Relaxed structures: FeNiS4

Films of FeNiS4 with (110) faces were cut to different thicknesses. Each has the bulk's composition, and bare surfaces. Indices refer to the conventional cell of the ordered crystal (P2/m). The in-plane lattice was held at the bulk's, and all atoms relaxed.

The (110) surface of FeNiS4 (P2/m), 5.4 Å film, relaxed in LDA (VASP) (doubtful):
12
Lattice="5.3625 0.0007 0 -0.1038 5.5876 0 0 0 16.7971" pbc="T T F"
S 3.262 2.521 6.552
S 4.523 5.403 6.614
Ni 5.193 3.343 7.248
Fe 2.717 0.549 7.354
S 0.636 1.251 7.426
S 1.913 4.064 7.418
S 3.241 0.952 9.379
S 4.518 3.766 9.371
Fe 2.438 4.468 9.443
Ni 5.323 1.674 9.549
S 1.892 2.496 10.245
S 0.527 5.201 10.183

The (110) surface of FeNiS4 (P2/m), 8.1 Å film, relaxed in LDA (VASP) (doubtful):
18
Lattice="5.3625 0.0007 0 -0.1038 5.5876 0 0 0 19.4912" pbc="T T F"
S 4.538 5.531 6.534
S 3.272 2.696 6.553
Fe 2.711 0.7 7.188
Ni 5.22 3.48 7.176
S 0.633 1.358 7.424
S 1.945 4.172 7.545
S 3.242 0.734 9.203
S 4.55 3.595 9.294
Ni 5.258 1.482 9.746
Fe 2.525 4.276 9.746
S 0.5 4.956 10.197
S 1.911 2.23 10.288
S 3.105 4.379 11.947
S 4.521 1.606 12.067
Fe 2.442 2.263 12.303
Ni 5.192 5.072 12.315
S 1.882 0.268 12.938
S 0.512 3.021 12.957

The (110) surface of FeNiS4 (P2/m), 10.8 Å film, relaxed in LDA (VASP) (doubtful):
24
Lattice="5.3625 0.0007 0 -0.1038 5.5876 0 0 0 22.1853" pbc="T T F"
S 3.274 2.688 6.547
S 4.537 5.53 6.515
Fe 2.702 0.691 7.187
Ni 5.222 3.477 7.17
S 0.627 1.348 7.42
S 1.939 4.161 7.533
S 3.244 0.726 9.193
S 4.56 3.6 9.285
Ni 5.262 1.478 9.748
Fe 2.532 4.278 9.769
S 0.497 4.951 10.247
S 1.935 2.203 10.296
S 4.553 1.547 11.938
S 3.115 4.295 11.889
Fe 2.517 2.221 12.416
Ni 5.15 5.021 12.437
S 0.49 2.898 12.901
S 1.91 0.184 12.992
S 3.111 2.338 14.652
S 4.422 5.15 14.765
Fe 2.452 0.22 14.998
Ni 5.19 3.022 15.015
S 1.775 3.81 15.638
S 0.512 0.969 15.671
